Relaxed structures from a DFT study of interstitial H in BN (F-43m)

They can include metastable forms, forms that only their symmetry keeps from distorting, and reference structures, such as a clean host or a free molecule. Many lattices were held, and may come from another functional.

A supercell with the defect (32 B, 1 H and 32 N atoms, charge -1), relaxed in r2SCAN:
65
Lattice="0 7.2267 0 -7.2267 0 0 0 0 7.2267" pbc="T T T"
N -2.715 0.903 0.913
N -4.508 2.713 0.914
N -0.906 2.71 0.901
N -6.326 4.519 0.913
N -2.713 4.517 0.902
N -4.52 6.324 0.903
N -0.909 6.313 0.914
N -6.326 0.903 0.951
B -5.421 0.002 1.815
B -1.806 0.004 1.808
B -3.61 1.811 1.808
B 0 1.809 1.818
B -5.423 3.614 1.808
B -1.808 3.616 1.805
B -3.615 5.423 1.804
B -0.003 5.419 1.808
N -4.509 0.903 2.707
N -0.911 0.905 2.71
N -6.327 2.715 2.71
N -2.719 2.712 2.703
N -4.52 4.517 2.709
N -0.908 4.523 2.703
N -6.326 6.313 2.707
N -2.713 6.325 2.709
B -7.225 0.005 3.597
B -3.61 0.004 3.612
B -5.423 1.807 3.597
B -1.792 1.831 3.626
B -3.613 3.616 3.611
B -0.023 3.6 3.626
B -5.423 5.418 3.612
B -1.808 5.422 3.611
N -6.297 0.875 4.441
N -2.712 0.905 4.511
N -4.521 2.71 4.517
N -0.94 2.745 4.482
N -6.327 4.517 4.511
N -2.719 4.523 4.515
N -4.508 6.313 4.514
N -0.906 6.325 4.517
B -5.421 0.002 5.415
B -1.821 0.005 5.42
B -3.6 1.809 5.418
B -5.423 3.629 5.42
B -1.792 3.6 5.396
B -3.61 5.419 5.416
B 0 5.409 5.418
B -7.021 1.602 5.624
H -6.341 0.921 6.306
N -4.471 0.903 6.324
N -2.712 2.715 6.322
N -4.509 4.519 6.323
N -0.911 4.516 6.322
N -6.326 6.276 6.324
N -2.715 6.313 6.323
N -0.981 0.875 6.352
N -6.297 2.786 6.352
B -3.603 0.002 7.224
B -0.004 0.002 7.225
B -5.421 1.812 7.225
B -1.821 1.807 7.222
B -7.225 3.629 7.222
B -3.61 3.614 7.223
B -5.421 5.411 7.224
B -1.806 5.418 7.223

A supercell with the defect (108 B, 1 H and 108 N atoms, charge -1), relaxed in r2SCAN:
217
Lattice="0 10.84 0 -10.84 0 0 0 0 10.84" pbc="T T T"
B -5.418 1.808 0.001
B -7.224 3.615 0.003
B -9.031 5.423 0.002
B -5.418 5.42 -0.001
B -7.224 7.226 -0.001
B -3.614 7.225 -0.001
B -0.001 7.225 0.001
B -5.419 9.031 -0.001
B -1.809 9.031 0.003
B -3.616 10.838 0.002
N -6.317 0.903 0.909
N -2.721 0.902 0.913
N -8.115 2.715 0.918
N -4.517 2.712 0.905
N -0.904 2.71 0.902
N -9.935 4.528 0.913
N -6.32 4.52 0.905
N -2.711 4.517 0.902
N -8.128 6.325 0.906
N -4.517 6.323 0.904
N -0.905 6.323 0.905
N -9.937 8.123 0.909
N -6.323 8.129 0.904
N -2.713 8.126 0.905
N -8.13 9.937 0.904
N -4.518 9.934 0.906
N -0.909 9.922 0.918
N -9.937 0.904 0.954
B -9.035 0.002 1.818
B -5.419 0.001 1.809
B -7.222 1.81 1.811
B -3.615 1.805 1.809
B 0 1.807 1.817
B -9.03 3.615 1.809
B -5.419 3.614 1.807
B -1.805 3.611 1.802
B -10.839 5.422 1.809
B -7.226 5.421 1.807
B -3.613 5.419 1.805
B -9.034 7.226 1.809
B -5.42 7.227 1.806
B -1.807 7.225 1.807
B -7.228 9.035 1.805
B -3.614 9.033 1.807
B -0.003 9.029 1.811
B -1.809 10.837 1.809
N -8.124 0.903 2.717
N -4.518 0.903 2.714
N -0.909 0.903 2.716
N -9.936 2.716 2.716
N -6.32 2.712 2.714
N -2.712 2.711 2.71
N -8.128 4.52 2.714
N -4.517 4.518 2.71
N -0.905 4.518 2.71
N -9.937 6.324 2.714
N -6.323 6.324 2.711
N -2.712 6.323 2.709
N -8.129 8.129 2.711
N -4.518 8.129 2.711
N -0.905 8.126 2.714
N -9.937 9.931 2.717
N -6.323 9.936 2.711
N -2.713 9.935 2.714
B -7.224 0.001 3.614
B -3.614 0.001 3.615
B -0.001 -0.001 3.615
B -9.033 1.808 3.615
B -5.419 1.808 3.614
B -1.809 1.807 3.615
B -7.227 3.614 3.615
B -3.614 3.615 3.612
B -0.001 3.615 3.615
B -9.034 5.42 3.615
B -5.42 5.421 3.613
B -1.808 5.421 3.612
B -7.227 7.227 3.613
B -3.614 7.227 3.613
B -0.001 7.226 3.614
B -9.034 9.031 3.614
B -5.42 9.034 3.613
B -1.807 9.033 3.615
N -9.936 0.903 4.516
N -6.32 0.903 4.516
N -2.714 0.904 4.516
N -8.129 2.712 4.517
N -4.52 2.712 4.514
N -0.906 2.712 4.515
N -9.938 4.52 4.516
N -6.324 4.518 4.517
N -2.714 4.52 4.513
N -8.13 6.323 4.517
N -4.518 6.325 4.515
N -0.906 6.326 4.514
N -9.937 8.126 4.516
N -6.323 8.129 4.516
N -2.712 8.131 4.517
N -8.128 9.934 4.515
N -4.517 9.936 4.517
N -0.905 9.935 4.517
B -5.418 0.001 5.42
B -1.807 0.006 5.422
B -7.224 1.805 5.418
B -3.614 1.812 5.419
B -0.002 1.809 5.423
B -9.039 3.613 5.423
B -5.421 3.615 5.419
B -1.81 3.617 5.42
B -7.229 5.419 5.421
B -3.615 5.422 5.418
B -0.005 5.421 5.419
B -9.034 7.225 5.42
B -5.42 7.227 5.419
B -1.808 7.228 5.419
B -10.839 9.031 5.418
B -7.226 9.033 5.419
B -3.613 9.035 5.421
B -9.031 10.838 5.417
N -8.12 0.902 6.313
N -4.518 0.904 6.32
N -0.907 0.906 6.317
N -9.94 2.714 6.317
N -6.323 2.711 6.322
N -2.722 2.714 6.311
N -8.132 4.517 6.323
N -4.521 4.52 6.32
N -0.908 4.529 6.311
N -9.938 6.324 6.32
N -6.324 6.323 6.322
N -2.714 6.327 6.32
N -8.128 8.126 6.32
N -4.517 8.13 6.322
N -0.905 8.13 6.322
N -9.935 9.927 6.312
N -6.32 9.935 6.32
N -2.711 9.938 6.323
B -10.838 0.004 7.21
B -3.611 0.006 7.226
B -9.038 1.804 7.21
B -5.418 1.807 7.225
B -1.793 1.831 7.24
B -7.231 3.611 7.229
B -3.613 3.617 7.223
B -0.025 3.6 7.24
B -9.039 5.418 7.227
B -5.421 5.421 7.225
B -1.81 5.42 7.223
B -7.227 7.225 7.226
B -3.614 7.228 7.225
B -0.001 7.225 7.225
B -9.03 9.031 7.225
B -5.419 9.033 7.226
B -1.805 9.038 7.229
B -7.224 10.837 7.225
N -9.908 0.874 8.052
N -6.317 0.903 8.125
N -2.717 0.906 8.126
N -8.132 2.71 8.13
N -4.518 2.712 8.128
N -0.941 2.747 8.093
N -9.94 4.523 8.126
N -6.323 4.518 8.129
N -2.722 4.529 8.126
N -8.129 6.323 8.128
N -4.52 6.326 8.128
N -0.906 6.325 8.128
N -9.936 8.124 8.124
N -6.32 8.126 8.128
N -2.712 8.13 8.129
N -8.115 9.922 8.125
N -4.517 9.935 8.128
N -0.904 9.938 8.13
B -9.035 0.001 9.03
B -5.418 -0.001 9.032
B -1.823 0.005 9.036
B -7.216 1.806 9.034
B -3.61 1.809 9.031
B -9.038 3.63 9.036
B -5.418 3.615 9.033
B -1.793 3.6 9.009
B -7.224 5.422 9.035
B -3.614 5.421 9.028
B -0.002 5.417 9.031
B -9.033 7.225 9.032
B -5.419 7.226 9.032
B -1.809 7.225 9.033
B -7.222 9.029 9.03
B -3.615 9.031 9.035
B 0 9.023 9.033
B -10.636 1.603 9.237
H -9.952 0.92 9.92
N -8.08 0.903 9.937
N -4.518 0.903 9.937
N -6.317 2.715 9.937
N -2.717 2.714 9.934
N -8.12 4.528 9.938
N -4.518 4.52 9.936
N -0.907 4.523 9.934
N -9.936 6.324 9.937
N -6.32 6.324 9.937
N -2.714 6.324 9.936
N -8.124 8.123 9.937
N -4.518 8.126 9.937
N -0.909 8.124 9.937
N -9.937 9.886 9.936
N -6.317 9.931 9.937
N -2.721 9.927 9.938
N -0.981 0.874 9.966
N -9.908 2.788 9.966
B -7.215 0.002 10.838
B -0.003 0.001 10.839
B -9.035 1.81 10.839
B -1.823 1.804 10.835
B -10.838 3.63 10.836
B -3.611 3.614 10.834
B -1.807 5.418 10.834
B -9.035 9.022 10.838

A supercell with the defect (32 B, 1 H and 32 N atoms, charge -1), relaxed in HSE06 with r2SCAN's correction to the forces for the k-mesh:
65
Lattice="0 7.1949 0 -7.1949 0 0 0 0 7.1949" pbc="T T T"
N -6.298 0.899 0.946
N -2.703 0.899 0.909
N -4.489 2.701 0.91
N -0.902 2.698 0.898
N -6.298 4.499 0.909
N -2.701 4.497 0.898
N -4.5 6.296 0.899
N -0.905 6.285 0.91
B -5.397 0.002 1.807
B -1.798 0.004 1.8
B -3.595 1.803 1.8
B -0.001 1.801 1.81
B -5.398 3.598 1.8
B -1.799 3.6 1.798
B -3.599 5.399 1.796
B -0.002 5.395 1.8
N -4.489 0.899 2.695
N -0.907 0.901 2.698
N -6.299 2.704 2.698
N -2.707 2.7 2.692
N -4.5 4.497 2.697
N -0.903 4.503 2.692
N -6.298 6.286 2.695
N -2.701 6.297 2.697
B -7.194 0.004 3.581
B -3.595 0.004 3.596
B -5.398 1.799 3.581
B -1.785 1.822 3.61
B -3.597 3.6 3.595
B -0.021 3.585 3.61
B -5.398 5.395 3.596
B -1.799 5.397 3.595
N -6.269 0.871 4.422
N -2.7 0.901 4.491
N -4.501 2.698 4.497
N -0.934 2.731 4.464
N -6.299 4.497 4.491
N -2.707 4.503 4.495
N -4.489 6.285 4.494
N -0.902 6.297 4.497
B -5.397 0.002 5.39
B -1.813 0.004 5.396
B -3.585 1.801 5.394
B -5.398 3.614 5.396
B -1.785 3.585 5.373
B -3.595 5.395 5.392
B -0.001 5.385 5.394
B -6.991 1.596 5.598
H -6.312 0.915 6.28
N -4.453 0.899 6.295
N -0.976 0.871 6.324
N -2.7 2.704 6.294
N -6.269 2.773 6.324
N -4.489 4.499 6.296
N -0.907 4.497 6.294
N -6.298 6.249 6.296
N -2.703 6.286 6.296
B -3.587 0.002 7.193
B -0.005 0.002 7.193
B -5.397 1.804 7.193
B -1.813 1.799 7.191
B -7.194 3.614 7.191
B -3.595 3.598 7.191
B -5.397 5.387 7.193
B -1.798 5.395 7.191

A supercell with the defect (32 B, 1 H and 32 N atoms, charge -1), relaxed in PBEsol with r2SCAN's correction to the forces for the k-mesh:
65
Lattice="0 7.2134 0 -7.2134 0 0 0 0 7.2134" pbc="T T T"
N -2.71 0.901 0.913
N -4.501 2.707 0.912
N -0.904 2.704 0.901
N -6.313 4.511 0.913
N -2.707 4.508 0.902
N -4.511 6.312 0.902
N -0.906 6.302 0.912
N -6.314 0.902 0.95
B -5.41 0.002 1.813
B -1.802 0.002 1.804
B -3.603 1.806 1.805
B 0 1.805 1.815
B -5.41 3.607 1.804
B -1.803 3.608 1.803
B -3.606 5.412 1.802
B -0.001 5.409 1.805
N -4.5 0.901 2.703
N -0.91 0.902 2.705
N -6.314 2.711 2.705
N -2.71 2.705 2.703
N -4.51 4.508 2.706
N -0.904 4.511 2.703
N -6.313 6.301 2.703
N -2.707 6.311 2.706
B -7.211 0.002 3.588
B -3.604 0.002 3.606
B -5.411 1.803 3.589
B -1.79 1.819 3.619
B -3.605 3.607 3.606
B -0.014 3.595 3.619
B -5.41 5.409 3.606
B -1.803 5.41 3.606
N -6.29 0.877 4.43
N -2.707 0.902 4.503
N -4.512 2.704 4.509
N -0.923 2.723 4.49
N -6.314 4.508 4.503
N -2.71 4.511 4.508
N -4.501 6.302 4.507
N -0.904 6.312 4.509
B -5.418 0.01 5.412
B -1.82 0.002 5.411
B -3.593 1.805 5.409
B -5.411 3.625 5.411
B -1.79 3.594 5.394
B -3.603 5.408 5.407
B 0 5.398 5.408
B -7.048 1.64 5.573
H -6.334 0.924 6.289
N -4.462 0.901 6.312
N -0.982 0.877 6.337
N -2.707 2.711 6.312
N -6.29 2.783 6.337
N -4.5 4.511 6.313
N -0.91 4.508 6.312
N -6.314 6.263 6.312
N -2.71 6.301 6.313
B -7.21 0.009 7.204
B -3.596 0.002 7.211
B -5.418 1.801 7.203
B -1.82 1.803 7.211
B -7.211 3.625 7.211
B -3.604 3.607 7.211
B -5.41 5.401 7.211
B -1.802 5.409 7.211
